Computed properties of FeCu9Zn2 (P4/mmm)

This crystal was derived from FePd9Zn2 (P4/mmm) by replacing Pd by Cu.

Method
We optimised the atoms and lattice with plane-wave PBEsol in GPAW, keeping the symmetry. We then ran r2SCAN (VASP) on the result. For comparison we relaxed it with the machine-learned potential PET-OMat-S.

Computing times, on virtual CPUs of a shared AMD EPYC server
Method | k-points | One run
PBEsol (GPAW) | 8×8×3 | 3.7 min on 8 CPUs
r2SCAN (VASP) | 8×8×3 | not given
PET-OMat-S | n/a | under 1 s on 1 CPU
One run is the wall time to compute the 12-atom cell from scratch, at fixed geometry with those k-points, plus any analysis of its bands, orbitals and charges, which differs between methods.

The density of states is a broadened average over interpolated bands, and can be 20% or more from the value at the Fermi level itself. The spins were started parallel, and another order may lie lower.

Properties
Property | Method and value
Formation energy (eV/atom) | PBEsol gives 0.019, PET-OMat-S gives 0.013
Spin moment per atom (μB) | PBEsol gives 0.25, r2SCAN gives 0.27
Volume per atom (Å³) | PBEsol gives 11.75, PET-OMat-S gives 12.19
Bulk modulus (GPa) | PET-OMat-S gives 131
Density of states within 0.4 eV of E_F (states/eV per atom) | PBEsol gives 0.55, r2SCAN gives 0.44

It has no band gap in PBEsol, and the states at the Fermi level are mainly Fe d and Cu d.

Stability
At 0 K, PET-OMat-S finds no imaginary vibration in a supercell of 48 atoms.

Structure
The crystal is tetragonal (P4/mmm). Its primitive cell in fractional coordinates:
a, b, c = 3.618, 3.618, 10.777 Å; α, β, γ = 90°, 90°, 90°
Fe 0 0 0
Zn 0 0 0.332
Zn 0 0 0.668
Cu 0.5 0.5 0
Cu 0 0.5 0.5
Cu 0.5 0 0.5
Cu 0.5 0.5 0.3323
Cu 0.5 0.5 0.6677
Cu 0 0.5 0.1642
Cu 0 0.5 0.8358
Cu 0.5 0 0.1642
Cu 0.5 0 0.8358